Computed properties of Hf2ZrCu5 (I4/mmm)

Hf2ZrCu5 was built from Zr3Cu5 (P4/mmm) by replacing 66.7% of the Zr by Hf in an ordered pattern.

r2SCAN: meta-GGA DFT (VASP), gave the structure
MACE-MPA-0: machine-learned potential, relaxed for itself

Computing times, on virtual CPUs of a shared Intel Xeon server
Method | k-points | One run
r2SCAN (VASP) | 7×7×7 | 7.3 min on 16 CPUs
MACE-MPA-0 | n/a | under 1 s on 1 CPU
One run is the wall time to compute the 16-atom cell from scratch, at fixed geometry with those k-points, plus any analysis of its bands, orbitals and charges, which differs between methods.

The density of states is a broadened average over interpolated bands, and can be 20% or more from the value at the Fermi level itself.

{"space_group": "I4/mmm (No. 139)", "abc_angstrom": [4.577, 4.577, 23.541], "angles": [90, 90, 90], "sites": [["Cu", "4d", 0, 0.5, 0.25], ["Cu", "8g", 0, 0.5, 0.1148], ["Cu", "4e", 0, 0, 0.0642], ["Cu", "4e", 0, 0, 0.4366], ["Hf", "4c", 0, 0.5, 0], ["Hf", "4e", 0, 0, 0.1809], ["Zr", "4e", 0, 0, 0.3183]]}

Property | r2SCAN | MACE-MPA-0
Formation energy (eV/atom) | −0.122 | −0.118
Volume per atom (Å³) | 15.41 | 15.79
Density of states within 0.4 eV of E_F (states/eV per atom) | 0.56 | n/a

It has no band gap in r2SCAN.

At 0 K, MACE-MPA-0 finds a vibration that is very soft or unstable.